HoNiAs2 (P4/nmm)

The starting structure is that of SmAuAs2 (Pnma), with Sm replaced by Ho, and Au replaced by Ni.

Method
VASP relaxed the atoms and the lattice in PBE, with PBE PAW potentials (Ni_pv, As, Ho_3), a 520 eV cutoff, Gaussian smearing of 0.1 eV and 2×7×7 k-points along the computed cell's own vectors. The spins are collinear and spin–orbit coupling is left out, so no moment has an orbital part. An atom's moment is the part within a sphere round it, so the atoms' moments needn't add up to the cell's.

Computing times, on virtual CPUs of a shared server
Method | k-points | Work | Runs | Total CPU time
PBE (VASP) | 2×7×7 | 1 cell of 16 atoms, relaxed | 6 | 2 h
A total includes any relaxation, mostly from another method's geometry, and further runs for band edges, spin states, other properties or references, whose cells and meshes can differ.

The 4f electrons of Ho are frozen in the core, as in Ho³⁺, so no computed moment includes theirs. By Hund's rules the free ion has 10 μB, from spin and orbit together, and a crystal's field can lower that. The PBE formation energy is against the pure elements, each relaxed by the same method, and has no fitted corrections. In a test on known compounds, such values lay typically 0.05 eV per atom from measured enthalpies, and over 0.18 in one case of ten. It doesn't show whether the crystal is stable against other compounds.

Structure
The crystal is tetragonal (P4/nmm). Its 16-atom cell in POSCAR format:
HoNiAs2
1.0
18.6465 0 0
0 3.9506 0
0 0 3.9506
Ni As Ho
4 8 4
Direct
0.75 0.75 0.25
0.75 0.25 0.75
0.25 0.75 0.25
0.25 0.25 0.75
0.5 0.75 0.25
0.6781 0.25 0.25
0.8219 0.75 0.75
0 0.25 0.75
0 0.75 0.25
0.1781 0.25 0.25
0.3219 0.75 0.75
0.5 0.25 0.75
0.6209 0.75 0.75
0.8791 0.25 0.25
0.1209 0.75 0.75
0.3791 0.25 0.25

Spin moments in μB, without the 4f electrons of Ho, in the same order of atoms:
PBE: 0.00 0.00 0.00 0.00 0.00 0.00 0.00 0.00 0.00 0.00 0.00 0.00 0.00 0.00 0.00 0.00

Results
Net spin moment of the 16-atom cell, without the 4f electrons of Ho: PBE gives 0.00 μB
Formation energy: PBE gives −0.866 eV/atom
Volume: PBE gives 18.19 Å³ per atom

In PBE the state given has no atom with a moment of 0.1 μB or more, and no gap or one of under 0.1 eV. Its spins started with sizes of 1.5 μB on Ni. The crystal was first relaxed from a start with parallel spins, and two other patterns of signs were then tried at that geometry. Both ended with much the same moments as the first. An order that wasn't tried may lie lower. The relaxation kept the symmetry of the atoms and their starting spins. Any distortions of under 0.02 Å were then averaged out. The crystal started in the space group Pnma and ended in P4/nmm.